Relaxed structures: WMoS2Te2

In WMoS2Te2, every Mo atom was replaced by Ti, Hf or Re. Each began in the structure of WMoS2Te2, and the atoms and the lattice relaxed within its symmetry.

WTiS2Te2 (P3m1), relaxed in rVV10:
{"group": "P3m1", "cell": {"a": 3.476, "c": 13.193}, "sites": [["S", "1b", "1/3", "2/3", 0.3696], ["S", "1c", "2/3", "1/3", 0.8709], ["Te", "1b", "1/3", "2/3", 0.1148], ["Te", "1c", "2/3", "1/3", 0.6171], ["Ti", "1b", "1/3", "2/3", 0.7682], ["W", "1c", "2/3", "1/3", 0.2594]]}

WHfS2Te2 (P3m1), relaxed in rVV10:
{"group": "P3m1", "cell": {"a": 3.536, "c": 13.385}, "sites": [["Hf", "1b", "1/3", "2/3", 0.7668], ["S", "1b", "1/3", "2/3", 0.3669], ["S", "1c", "2/3", "1/3", 0.8786], ["Te", "1b", "1/3", "2/3", 0.1188], ["Te", "1c", "2/3", "1/3", 0.6094], ["W", "1c", "2/3", "1/3", 0.2595]]}

WReS2Te2 (P3m1), unstable to distortion according to a learned potential, relaxed in rVV10:
{"group": "P3m1", "cell": {"a": 3.375, "c": 13.326}, "sites": [["Re", "1b", "1/3", "2/3", 0.7663], ["S", "1b", "1/3", "2/3", 0.3732], ["S", "1c", "2/3", "1/3", 0.8715], ["Te", "1b", "1/3", "2/3", 0.1145], ["Te", "1c", "2/3", "1/3", 0.614], ["W", "1c", "2/3", "1/3", 0.2606]]}

WHfS2Te2 (P3m1), held on the lattice of WMoS2Te2, relaxed in rVV10:
{"group": "P3m1", "cell": {"a": 3.4, "c": 13.233}, "sites": [["Hf", "1b", "1/3", "2/3", 0.7684], ["S", "1b", "1/3", "2/3", 0.371], ["S", "1c", "2/3", "1/3", 0.8857], ["Te", "1b", "1/3", "2/3", 0.1136], ["Te", "1c", "2/3", "1/3", 0.6022], ["W", "1c", "2/3", "1/3", 0.259]]}
